Monoclinic BaFeCrF7 from first principles

The starting structure is that of BaCuInF7 (C2/c), with In replaced by Cr, and Cu replaced by Fe.

VASP relaxed the atoms and the lattice in PBE+U, with PBE PAW potentials (F, Cr_pv, Fe_pv, Ba_sv_GW), a 520 eV cutoff, Gaussian smearing of 0.05 eV, U = 3.7 eV on Cr d, U = 5.3 eV on Fe d and 4×4×4 k-points along the computed cell's own vectors. r2SCAN was run once at that geometry, with no U, from the same starting spins. Its potential for Cr has the 3p shell in the core. The spins are collinear and spin–orbit coupling is left out, so no moment has an orbital part. An atom's moment is the part within a sphere round it, so the atoms' moments needn't add up to the cell's. In a test, such moments on V to Ni lay typically 0.2 to 0.4 μB from measured ordered moments. In a test, a search of spin orders like the one below ended with antiparallel spins for three in four known antiferromagnets, and with parallel ones for seven in eight ferromagnets.

Computing times, on virtual CPUs of a shared server
Method | k-points | Work | Runs | Total CPU time
PBE+U (VASP) | 4×4×4 | 1 cell of 20 atoms, relaxed | 7 | 26 h
r2SCAN (VASP) | 4×4×4 | 1 cell of 20 atoms, fixed geometry | 1 | 3.9 h
A total includes any relaxation, mostly from another method's geometry, and further runs for band edges, spin states, other properties or references, whose cells and meshes can differ.

The PBE+U formation energy is against the pure elements, each relaxed by the same method but with no U on Cr or Fe. It includes the fitted corrections of Wang et al. (2021) that the Materials Project uses: −0.462 eV for each F, −1.999 eV for each Cr and −2.256 eV for each Fe. In a test on known compounds, such values lay typically 0.05 eV per atom from measured enthalpies, and over 0.18 in one case of ten. It doesn't show whether the crystal is stable against other compounds.

The crystal is monoclinic (C2/c). Its 20-atom cell in POSCAR format:
BaFeCrF7
1.0
4.8015 -4.8183 0.0744
4.8015 4.8183 0.0744
-4.3999 0 6.1314
F Cr Fe Ba
14 2 2 2
Direct
0.3129 0.0686 0.1764
0.0686 0.3129 0.6764
0.6871 0.9314 0.8236
0.9314 0.6871 0.3236
0.9179 0.0821 0.25
0.0821 0.9179 0.75
0.4902 0.7084 0.9837
0.5098 0.2916 0.0163
0.7084 0.4902 0.4837
0.7066 0.9982 0.47
0.9982 0.7066 0.97
0.0018 0.2934 0.03
0.2916 0.5098 0.5163
0.2934 0.0018 0.53
0 0 0.5
0 0 0
0.5 0 0
0 0.5 0.5
0.6283 0.3717 0.75
0.3717 0.6283 0.25

Spin moments in μB, in the same order of atoms:
PBE+U: 0.02 −0.02 0.02 −0.02 0.00 0.00 0.03 0.03 −0.03 0.01 −0.01 −0.01 −0.03 0.01 2.90 −2.90 3.77 −3.77 0.00 0.00
r2SCAN: 0.02 −0.02 0.02 −0.02 0.00 0.00 0.06 0.06 −0.06 0.02 −0.02 −0.02 −0.06 0.02 2.87 −2.87 3.70 −3.70 0.00 0.00

Property | Method and value
Net spin moment of the 20-atom cell | PBE+U gives 0.00 μB, r2SCAN gives 0.00 μB
Formation energy | PBE+U gives −3.264 eV/atom
Volume | PBE+U gives 14.34 Å³ per atom

In PBE+U the state given has antiparallel spins that cancel, and a gap at the computed k-points. Its spins started with sizes of 4 μB on Cr and 5 μB on Fe. The crystal was first relaxed from a start with parallel spins, and two other patterns of signs were then tried at that geometry. The lower lay 3 meV per atom of Cr or Fe below the first state, so it was relaxed in its turn and is the one given. The first had parallel spins, with a net moment of 14.00 μB for this cell. So small a difference leaves the true order open. The relaxation kept the symmetry of the atoms and their starting spins. Any distortions of under 0.02 Å were then averaged out.